Fe4Pt4NiPd3 (P1)

This crystal was modelled from FePtNi (Cm; itself made from Ni by substitution) by replacing 75% of the Ni by Pd in an ordered pattern.

Method
Structure relaxed by PBE in a DFT program. Also run on that structure: r2SCAN.

Computing times, on virtual CPUs of a shared Intel Xeon (Granite Rapids) server
Method | k-points | One run
PBE | 8×7×5 | 4.4 min on 16 CPUs
r2SCAN | 8×7×5 | 7.4 min on 6 CPUs
One run is the wall time to compute the 12-atom cell from scratch, at fixed geometry with those k-points, plus any analysis of its bands, orbitals and charges, which differs between methods.

The density of states is a broadened average over interpolated bands, and can be 20% or more from the value at the Fermi level itself. Bulk Fe4Pt4NiPd3 was computed with parallel spins. At its relaxed geometry under PBE, one antiparallel start ends about 95 meV per magnetic atom higher, and no other order was tried.

Properties
Formation energy (eV/atom): PBE gives −0.131
Spin moment per atom (μB): PBE gives 1.26, r2SCAN gives 1.34
Volume per atom (Å³): PBE gives 14.22
Density of states within 0.4 eV of E_F (states/eV per atom): PBE gives 0.88, r2SCAN gives 0.71

It has no band gap in PBE, and the states at the Fermi level are mainly Fe d and Pt d. The machine-learned potential SevenNet-l3i5 has no result, as it relaxes the crystal to another structure.

Stability
Its PBE energy of mixing from FePtNi and FePtPd in the Cm structure is +19 meV/atom.

Structure
The crystal is triclinic (P1). Its primitive cell in extended XYZ format, in Å:
12
Lattice="1.6341 2.7433 -4.4 -1.6271 2.7395 4.4003 5.4706 -1.3635 4.317" pbc="T T T"
Fe -0.754 4.079 2.151
Fe -0.763 1.402 2.15
Fe 3.59 2.761 2.925
Fe 3.579 -0.007 2.927
Ni 2.884 1.377 5.208
Pd 4.52 1.38 0.82
Pd 1.898 4.113 1.439
Pd 1.848 1.374 1.438
Pt 5.343 1.378 4.212
Pt 3.769 1.373 8.594
Pt 1.043 2.734 3.623
Pt 2.649 2.75 -0.784